Relaxed structures: HgTe

In HgTe, one Hg atom in 12 was replaced by P or Mo. All runs used one cell of 24 atoms, in which the atoms and the lattice relaxed.

HgTe (P3221), relaxed in SOGGA (VASP):
{"group": "P3_221", "cell": {"a": 4.475, "c": 10.099}, "sites": [["Hg", "3a", 0, 0.3583, "1/3"], ["Te", "3b", 0, 0.4523, "5/6"]]}

P substituting for Hg in HgTe (P3221), 1 in 12, relaxed in r2SCAN (VASP):
24
Lattice="9.4861 0.0475 0.0114 -4.7035 7.8472 -0.2701 0.0126 -0.3465 10.4355" pbc="T T T"
Hg -0.634 6.595 -0.148
Hg 6.522 2.547 0.007
Te 4.676 3.887 1.491
Te -0.074 4.068 1.518
Te 2.257 0.014 1.718
Te 7.071 -0.021 1.698
Hg 4.033 1.234 3.358
Hg -0.798 1.252 3.415
Hg 6.175 5.222 3.371
Hg 1.774 4.566 3.509
Te 5.924 1.99 5.133
Te 1.173 2.068 5.059
Te 3.586 5.91 5.063
Te -1.529 5.959 5.354
Hg 6.264 -0.091 6.888
Hg -0.438 3.683 6.857
Hg 3.922 3.81 6.861
P -3.098 7.14 6.901
Te 3.463 1.599 8.449
Te 1.218 5.647 8.364
Te 8.356 1.559 8.529
Te 6.061 5.326 8.529
Hg 4.157 6.42 10.128
Hg 1.602 2.358 10.278

P substituting for Hg in HgTe (P3221), 1 in 12, relaxed in PBEsol (VASP) (doubtful: this method may have relaxed the cell to another structure than the given one):
24
Lattice="8.8435 0.0135 -0.0015 -4.4108 7.439 -0.1129 -0.0022 -0.1303 10.3646" pbc="T T T"
Hg 5.926 2.414 -0.013
Hg 1.408 2.529 -0.012
Hg -0.663 6.153 -0.045
Te 4.003 3.676 1.5
Te 2.005 7.405 1.599
Te 1.922 0.019 1.722
Te -0.447 3.817 1.838
Hg 5.832 4.959 3.312
Hg 3.72 1.299 3.374
Hg 1.55 4.786 3.437
Hg -0.705 1.173 3.49
Te 1.3 2.109 5.113
Te 5.69 2.131 5.097
Te 3.45 5.83 5.108
Te -1.22 5.99 5.351
Hg -0.553 3.633 6.793
Hg 5.862 -0.064 6.906
Hg 3.785 3.64 6.869
P -2.847 7.273 6.9
Te 3.27 1.247 8.377
Te 7.865 1.499 8.564
Te -3.093 5.146 8.565
Te 1.306 5.139 8.569
Hg 3.742 6.151 10.151

Mo substituting for Hg in HgTe (P3221), 1 in 12, spin-polarized, relaxed in r2SCAN (VASP):
24
Lattice="9.4572 0 0 -4.7286 7.6483 -0.4536 0 -0.5946 10.6709" pbc="T T T"
Hg 4.099 6.195 -0.271
Hg 1.572 2.576 -0.116
Hg 6.803 2.386 -0.044
Te 4.733 3.542 1.431
Te 0.005 3.908 1.673
Te 2.251 -0.099 1.778
Te 7.091 -0.099 1.778
Hg 2.075 5.064 3.148
Hg 6.3 4.874 3.219
Hg -0.63 1.255 3.375
Hg 3.995 0.923 3.58
Te 1.16 1.737 5.323
Te 5.932 1.667 5.31
Te -1.71 5.932 5.276
Te 3.702 5.505 5.365
Hg -0.71 3.641 6.64
Mo 0.966 -0.396 7.114
Hg 6.198 -0.396 7.114
Hg 4.019 3.214 7.134
Te -1.027 1.35 8.409
Te 3.019 0.923 8.498
Te 5.888 5.118 8.452
Te 1.203 5.188 8.464
Hg -0.734 5.933 10.194

Mo substituting for Hg in HgTe (P3221), 1 in 12, spin-polarized, relaxed in PBEsol (VASP):
24
Lattice="8.8373 0 0 -4.4186 7.6142 -0.3085 0 -0.4066 10.383" pbc="T T T"
Hg 3.708 6.059 -0.139
Hg 1.538 2.486 0.037
Te 4.186 3.557 1.472
Te 1.947 -0.068 1.731
Te 6.431 -0.068 1.731
Te -0.232 3.922 1.681
Hg -2.881 4.993 3.116
Hg -0.711 1.42 3.291
Hg 1.652 5.217 3.281
Hg 3.705 1.156 3.457
Te 1.189 1.853 5.192
Te 5.702 1.877 5.194
Te 3.664 5.607 5.195
Te -1.411 6.108 5.234
Hg -0.675 3.73 6.563
Mo 0.997 -0.271 6.922
Hg 5.966 -0.271 6.922
Hg 3.744 3.342 6.973
Te 3.008 0.964 8.302
Te -0.755 1.465 8.34
Te 1.284 5.195 8.342
Te 5.608 5.219 8.343
Hg -0.713 5.916 10.078
Hg 6.071 1.855 10.254

Mo substituting for Hg in HgTe (P3221), 1 in 12, spin-polarized, relaxed in SOGGA (VASP):
24
Lattice="8.7118 0 0 -4.3559 7.562 -0.2742 0 -0.3603 10.2892" pbc="T T T"
Hg 3.649 6.038 -0.107
Hg 1.523 2.485 0.049
Te 4.069 3.547 1.48
Te 1.886 -0.06 1.715
Te 6.284 -0.06 1.715
Te -0.287 3.895 1.676
Hg -2.833 4.957 3.106
Hg -0.707 1.404 3.262
Hg 1.567 5.197 3.3
Hg 3.65 1.177 3.429
Te 1.2 1.881 5.143
Te 3.645 5.601 5.138
Te 5.655 1.919 5.155
Te -1.35 6.105 5.203
Hg -0.664 3.726 6.527
Mo 0.998 -0.24 6.859
Hg 5.928 -0.24 6.859
Hg 3.692 3.356 6.917
Te 3.006 0.977 8.241
Te -0.711 1.481 8.307
Te -3.156 5.201 8.301
Te 1.299 5.162 8.289
Hg -0.706 5.904 10.016
Hg 5.923 1.884 10.145
